Relaxed structures: SrCrO4

The amount of V in SrCrO4 was varied, by putting it in place of one Cr atom in cells of 48 and 24 atoms. In each cell the atoms and the lattice relaxed.

V substituting for Cr in SrCrO4 (I41/a), 12.5% V, spin-polarized, relaxed in HSE06:
{"group": "I-4", "cell": {"a": 7.369, "c": 24.75}, "sites": [["Cr", "2a", 0, 0, 0], ["Cr", "2c", 0, 0.5, 0.25], ["Cr", "2d", 0, 0.5, 0.75], ["Cr", "8g", 0.2475, 0.249, 0.3749], ["O", "8g", 0.064, 0.1713, 0.0369], ["O", "8g", 0.0647, 0.6715, 0.7867], ["O", "8g", 0.0677, 0.6707, 0.2866], ["O", "8g", 0.0705, 0.1814, 0.5367], ["O", "8g", 0.0745, 0.3128, 0.4112], ["O", "8g", 0.0786, 0.8162, 0.6624], ["O", "8g", 0.0791, 0.8158, 0.1611], ["O", "8g", 0.0831, 0.318, 0.9121], ["Sr", "4e", 0, 0, 0.2499], ["Sr", "4f", 0, 0.5, 0.0009], ["Sr", "8g", 0.2457, 0.7488, 0.8749], ["V", "2b", 0, 0, 0.5]]}

V substituting for Cr in SrCrO4 (I41/a), 12.5% V, spin-polarized, relaxed in PBEsol:
{"group": "I-4", "cell": {"a": 7.313, "c": 24.498}, "sites": [["Cr", "2a", 0, 0, 0], ["Cr", "2c", 0, 0.5, 0.25], ["Cr", "2d", 0, 0.5, 0.75], ["Cr", "8g", 0.2473, 0.25, 0.3748], ["O", "8g", 0.0635, 0.1747, 0.0379], ["O", "8g", 0.0649, 0.6748, 0.7876], ["O", "8g", 0.0679, 0.6741, 0.2875], ["O", "8g", 0.0705, 0.184, 0.5377], ["O", "8g", 0.0712, 0.3148, 0.4118], ["O", "8g", 0.0745, 0.8163, 0.162], ["O", "8g", 0.0765, 0.8166, 0.6635], ["O", "8g", 0.0799, 0.3174, 0.9129], ["Sr", "4e", 0, 0, 0.2496], ["Sr", "4f", 0, 0.5, 0.0005], ["Sr", "8g", 0.2468, 0.2529, 0.6246], ["V", "2b", 0, 0, 0.5]]}

V substituting for Cr in SrCrO4 (I41/a), 12.5% V, spin-polarized, relaxed in r2SCAN:
{"group": "I-4", "cell": {"a": 7.356, "c": 24.616}, "sites": [["Cr", "2a", 0, 0, 0], ["Cr", "2c", 0, 0.5, 0.25], ["Cr", "2d", 0, 0.5, 0.75], ["Cr", "8g", 0.2473, 0.2494, 0.3748], ["O", "8g", 0.0633, 0.1733, 0.0376], ["O", "8g", 0.0645, 0.6735, 0.7873], ["O", "8g", 0.0679, 0.6727, 0.2872], ["O", "8g", 0.0706, 0.1828, 0.5374], ["O", "8g", 0.0723, 0.3137, 0.4116], ["O", "8g", 0.0765, 0.8161, 0.1616], ["O", "8g", 0.0773, 0.8161, 0.6632], ["O", "8g", 0.0816, 0.3177, 0.9128], ["Sr", "4e", 0, 0, 0.2497], ["Sr", "4f", 0, 0.5, 0.0007], ["Sr", "8g", 0.2462, 0.7478, 0.8751], ["V", "2b", 0, 0, 0.5]]}

V substituting for Cr in SrCrO4 (I41/a), 12.5% V, spin-polarized, relaxed in r2SCAN+rVV10:
{"group": "I-4", "cell": {"a": 7.319, "c": 24.476}, "sites": [["Cr", "2a", 0, 0, 0], ["Cr", "2c", 0, 0.5, 0.25], ["Cr", "2d", 0, 0.5, 0.75], ["Cr", "8g", 0.2473, 0.2493, 0.3748], ["O", "8g", 0.063, 0.1742, 0.0378], ["O", "8g", 0.0644, 0.6744, 0.7876], ["O", "8g", 0.0678, 0.6735, 0.2874], ["O", "8g", 0.0709, 0.1836, 0.5376], ["O", "8g", 0.0713, 0.3137, 0.4118], ["O", "8g", 0.0758, 0.8162, 0.1619], ["O", "8g", 0.0763, 0.816, 0.6634], ["O", "8g", 0.0808, 0.3177, 0.9131], ["Sr", "4e", 0, 0, 0.2497], ["Sr", "4f", 0, 0.5, 0.0008], ["Sr", "8g", 0.246, 0.7481, 0.8751], ["V", "2b", 0, 0, 0.5]]}

V substituting for Cr in SrCrO4 (I41/a), 25% V, spin-polarized, relaxed in HSE06:
24
Lattice="2.6114 -2.6108 -6.1816 -2.6114 2.6108 -6.1816 5.2253 5.224 0" pbc="T T T"
O 1.373 2.023 -11.451
O 3.835 3.135 -11.458
V 2.612 0.001 -9.265
Sr 5.225 2.613 -9.252
O 2.033 1.312 -8.357
O 3.178 3.997 -8.366
O -0.526 1.225 -7.114
O 4.638 1.238 -7.068
O 0.527 3.998 -7.114
O 5.812 3.987 -7.068
Cr 0.022 0.009 -6.182
Cr 5.202 -0.008 -6.182
Sr 2.6 2.655 -6.182
Sr 2.627 7.792 -6.182
O 1.24 0.589 -5.269
O 4.003 4.701 -5.277
O -1.311 2.027 -3.99
O 3.999 2.052 -4.011
O 1.312 3.195 -3.99
O 6.45 3.174 -4.011
Sr 2.612 0.001 -3.11
Cr 5.225 2.613 -3.098
O 0.58 1.3 -2.175
O 4.66 3.839 -2.185

V substituting for Cr in SrCrO4 (I41/a), 25% V, spin-polarized, relaxed in PBEsol:
24
Lattice="2.591 -2.5912 -6.1156 -2.591 2.5912 -6.1156 5.1819 5.1824 0" pbc="T T T"
O 1.338 2.005 -11.31
O 3.823 3.133 -11.314
V 2.591 0 -9.166
Sr 5.182 2.591 -9.164
O 3.169 3.95 -8.253
O 2.002 1.315 -8.241
O -0.535 1.224 -7.062
O 0.535 3.959 -7.062
O 4.589 1.261 -7.008
O 5.775 3.921 -7.008
Cr 0.024 0 -6.115
Cr 5.158 0 -6.115
Sr -2.562 2.563 -6.117
Sr 2.562 2.62 -6.117
O 1.253 0.586 -5.194
O 3.95 4.64 -5.198
O -1.314 1.999 -3.976
O 3.95 2.017 -3.992
O 1.314 3.183 -3.976
O 6.414 3.166 -3.992
Sr 2.591 0 -3.067
Cr 5.182 2.591 -3.065
O 0.589 1.276 -2.125
O 4.604 3.823 -2.137

V substituting for Cr in SrCrO4 (I41/a), 25% V, spin-polarized, relaxed in r2SCAN:
24
Lattice="2.6065 -2.6075 -6.1462 -2.6065 2.6075 -6.1462 5.2131 5.215 0" pbc="T T T"
O 1.356 2.014 -11.374
O 3.838 3.14 -11.375
V 2.607 0 -9.209
Sr 5.213 2.608 -9.203
O 2.021 1.318 -8.289
O 3.183 3.984 -8.305
O -0.534 1.227 -7.092
O 0.534 3.988 -7.092
O 4.622 1.255 -7.036
O 5.804 3.96 -7.036
Cr 0.023 0.005 -6.146
Cr 5.19 -0.005 -6.146
Sr 2.587 2.645 -6.146
Sr 2.626 7.785 -6.146
O 1.251 0.594 -5.228
O 3.982 4.683 -5.229
O -1.317 2.018 -3.983
O 3.982 2.034 -4.008
O 1.317 3.197 -3.983
O 6.444 3.181 -4.008
Sr 2.607 0 -3.088
Cr 5.213 2.608 -3.084
O 4.637 3.838 -2.159
O 0.585 1.289 -2.143

V substituting for Cr in SrCrO4 (I41/a), 25% V, spin-polarized, relaxed in r2SCAN+rVV10:
24
Lattice="2.5929 -2.5931 -6.1132 -2.5929 2.5931 -6.1132 5.1866 5.1869 0" pbc="T T T"
O 1.344 1.995 -11.309
O 3.821 3.125 -11.307
V 2.593 0 -9.16
Sr 5.186 2.594 -9.153
O 3.174 3.959 -8.253
O 2.007 1.316 -8.24
O -0.536 1.223 -7.062
O 0.536 3.964 -7.062
O 4.592 1.254 -7.001
O 5.781 3.934 -7.001
Cr 0.025 0.006 -6.113
Cr 5.162 -0.006 -6.113
Sr 2.575 2.635 -6.116
Sr 2.612 7.739 -6.116
O 1.249 0.598 -5.196
O 3.959 4.655 -5.194
O -1.315 2.003 -3.967
O 3.96 2.017 -3.991
O 1.315 3.183 -3.967
O 6.413 3.171 -3.991
Sr 2.593 0 -3.075
Cr 5.186 2.594 -3.066
O 0.586 1.277 -2.127
O 4.606 3.821 -2.14
